PbVO2S (P4/mmm)

This crystal was derived from PbTiO2S (Pmm2; itself made from PbTiO3 by substitution) by replacing Ti by Hf, then replacing Hf by V.

How was it computed?
PBE: plane-wave DFT (GPAW), gave the structure
MACE-MPA-0: machine-learned potential, relaxed for itself

Computing times, on virtual CPUs of a shared server
Method | k-points | One run
PBE (GPAW) | 8×10×10 | 7.5 min on 8 CPUs
MACE-MPA-0 | n/a | under 1 s on 1 CPU
One run is the wall time to compute the 5-atom cell from scratch, at fixed geometry with those k-points, plus any analysis of its bands, orbitals and charges, which differs between methods.

A machine-learned potential finds that this structure, once disturbed, distorts and gains at least 103 meV per atom. The formation energy's elemental references include the S8 molecule. The density of states is a broadened average over interpolated bands, and can be 20% or more from the value at the Fermi level itself. The spins were started parallel, and another order may lie lower.

Where are the atoms?
data_PbVO2S
_symmetry_space_group_name_H-M 'P4/mmm'
_symmetry_Int_Tables_number 123
_cell_length_a 3.913
_cell_length_b 3.913
_cell_length_c 4.927
_cell_angle_alpha 90
_cell_angle_beta 90
_cell_angle_gamma 90
loop_
_atom_site_label
_atom_site_fract_x
_atom_site_fract_y
_atom_site_fract_z
O1 0 0.5 0.5
S1 0.5 0.5 0
V1 0.5 0.5 0.5
Pb1 0 0 0

What does the calculation predict?
Formation energy (eV/atom): PBE gives −1.300
Spin moment per atom (μB): PBE gives 0.21
Volume per atom (Å³): PBE gives 15.09, MACE-MPA-0 gives 16.04
Bulk modulus (GPa): MACE-MPA-0 gives 96
Density of states at E_F (states/eV per atom): PBE gives 0.31

It has no band gap in PBE, and the states at the Fermi level are mainly V d.

What is known of its stability?
At 0 K, MACE-MPA-0 finds it unstable, with imaginary vibration at the zone centre (down to 275i cm⁻¹).